Relaxed structures: TiNiSi

Hydrostatic pressure was applied to TiNiSi. The atoms and the lattice relaxed at each pressure.

TiNiSi (Pnma), at 3 GPa, relaxed in PBE (GPAW):
{"group": "Pnma", "cell": {"a": 6.124, "b": 3.645, "c": 6.995}, "sites": [["Ni", "4c", 0.1412, 0.25, 0.5602], ["Si", "4c", 0.2345, 0.75, 0.3776], ["Ti", "4c", 0.0232, 0.25, 0.1807]]}

TiNiSi (Pnma), at 6 GPa, relaxed in PBE (GPAW):
{"group": "Pnma", "cell": {"a": 6.089, "b": 3.626, "c": 6.963}, "sites": [["Ni", "4c", 0.1413, 0.25, 0.5602], ["Si", "4c", 0.2347, 0.75, 0.3774], ["Ti", "4c", 0.0235, 0.25, 0.1805]]}

TiNiSi (Pnma), at 9 GPa, relaxed in PBE (GPAW):
{"group": "Pnma", "cell": {"a": 6.057, "b": 3.608, "c": 6.934}, "sites": [["Ni", "4c", 0.1415, 0.25, 0.5602], ["Si", "4c", 0.2348, 0.75, 0.3772], ["Ti", "4c", 0.0237, 0.25, 0.1803]]}
